Crystal record: Sr3Zn3SeTeS4 (C2)

This crystal was derived from Ca6SeTe5 (C2/m) by replacing 80% of the Te by S in an ordered pattern, then making a 2 + 2 superlattice of Ca and Sr (001) planes (on the ordered crystal's own axes), then replacing Ca by Zn.

VASP relaxed the cell in HSE06, with PBE PAW potentials (S, Zn, Se, Sr_sv, Te_GW), a 450 eV cutoff, Gaussian smearing of 0.02 eV, 25% exact exchange screened at 0.2 1/Å, and energies, forces and stresses corrected to twice the k-points along each axis by r2SCAN's change. A copy was also relaxed with r2SCAN (VASP).

Computing times, on virtual CPUs of a shared AMD EPYC server
Method | k-points | One run
HSE06 (VASP) | 2×2×1 | not given
r2SCAN (VASP) | 3×3×2 | not given
GLLB-SC (GPAW) | 3×3×2 | 3 min on 8 CPUs
DSH (VASP) | 2×2×1 | not given
One run is the wall time to compute the 24-atom cell from scratch, at fixed geometry with those k-points, plus any analysis of its bands, orbitals and charges, which differs between methods. One run of DSH (VASP) leaves out the run for its permittivity. Semilocal runs correct the energies, forces and stresses of HSE06 (VASP) for a coarse k-mesh, and a single run's time leaves them out.

An atom moved by 0.9 Å as the cell relaxed, so its bonds may not be those that it was built with. Spin-orbit coupling is left out of the properties listed below, though the crystal holds Te. The formation energy's elemental references include the S8 molecule. The HSE06 k-mesh is coarse, which can put its gap about 0.1 eV off.

data_Sr3Zn3SeTeS4
_symmetry_space_group_name_H-M 'C2'
_symmetry_Int_Tables_number 5
_cell_length_a 7.487
_cell_length_b 12.009
_cell_length_c 13.247
_cell_angle_alpha 90
_cell_angle_beta 97
_cell_angle_gamma 90
loop_
_atom_site_label
_atom_site_fract_x
_atom_site_fract_y
_atom_site_fract_z
Sr1 0.1591 0.002 0.3615
Zn1 0.2564 0.0044 0.1108
Sr2 0.1217 0.6789 0.3526
Zn2 0.3053 0.6868 0.112
Zn3 0.2813 0.3368 0.1038
Sr3 0.1505 0.3507 0.3555
Se1 0.1915 0.0102 0.7818
S1 0 0.9215 0
S2 0 0.5122 0.5
Te1 0 0.5989 0
Te2 0 0.1779 0.5
S3 0 0.2663 0
S4 0 0.8421 0.5
S5 0.2027 0.3447 0.7778
S6 0.2771 0.176 0.2185

At 0 K, the machine-learned potential PET-MAD-S 1.6 finds no imaginary vibration at the zone centre.

Property | Method and value
Band gap (eV) | HSE06 gives 2.11, r2SCAN gives 1.67
Formation energy (eV/atom) | HSE06 gives −1.358, r2SCAN gives −1.429
Volume per atom (Å³) | HSE06 gives 24.63, r2SCAN gives 24.56

In HSE06 the gap is direct; the valence edge is mainly Te p and Se p; the conduction edge is mainly Zn s and S s. LDA in the program Quantum ESPRESSO disagrees on the band gap, giving 1.00 eV. All-electron LDA in the program FLEUR disagrees on the band gap, giving 1.01 eV.